Monoclinic BaSrAg4Sn2S4Se4 from first principles

BaSrAg4Sn2S4Se4 was modelled from BaAg2SnS2Se2 (C2) by replacing 50% of the Ba by Sr in an ordered pattern.

How was it computed?
The geometry is from HSE06 (VASP, 520 eV cutoff) under symmetry constraints. Values from r2SCAN (VASP) follow a separate relaxation.

Computing times, on virtual CPUs of a shared Intel Xeon server
Method | k-points | One run
HSE06 (VASP) | 3×3×2 | 14 min on 16 CPUs
r2SCAN (VASP) | 4×4×3 | 4.4 min on 8 CPUs
SCAN+rVV10 (VASP) | 4×4×3 | 12 min on 2 CPUs
M06-2X (VASP) | 2×2×2 | 9.7 min on 8 CPUs
One run is the wall time to compute the 16-atom cell from scratch, at fixed geometry with those k-points, plus any analysis of its bands, orbitals and charges, which differs between methods. Semilocal runs correct the energies, forces and stresses of HSE06 (VASP) for a coarse k-mesh, and a single run's time leaves them out.

The formation energy's elemental references include the S8 molecule. The HSE06 k-mesh is coarse, which can put its gap about 0.05 eV off.

Where are the atoms?
The crystal is monoclinic (P2). Its primitive cell in fractional coordinates:
a, b, c = 7.016, 7.378, 8.183 Å; α, β, γ = 90°, 89.94°, 90°
S 0.7977 0.3034 0.3314
S 0.3017 0.8097 0.8236
S 0.2023 0.3034 0.6686
S 0.6983 0.8097 0.1764
Se 0.209 0.6943 0.3314
Se 0.703 0.1876 0.8201
Se 0.791 0.6943 0.6686
Se 0.297 0.1876 0.1799
Ag 0.0144 0.0024 0.8051
Ag 0.5158 0.5033 0.3091
Ag 0.9856 0.0024 0.1949
Ag 0.4842 0.5033 0.6909
Sn 0 0.4872 0.5
Sn 0.5 0.9878 0
Sr 0.5 0.0043 0.5
Ba 0 0.5047 0

What does the calculation predict?
Method | Band gap (eV) | Formation energy (eV/atom) | Volume per atom (Å³)
HSE06 | 1.07 | −0.842 | 26.48
r2SCAN | 0.52 | −0.873 | 26.23

In HSE06 the valence edge is mainly Ag d, Se p and S p. M06-2X typically makes a semiconductor's gap 2.3 eV too wide. The hybrid M06-2X in the program VASP disagrees on the band gap, giving 3.66 eV. Local-orbital PBEsol in the program SIESTA disagrees on the band gap, giving 0.00 eV.

What is known of its stability?
At 0 K, the machine-learned potential PET-OMAD-S finds no imaginary vibration in a supercell of 32 atoms.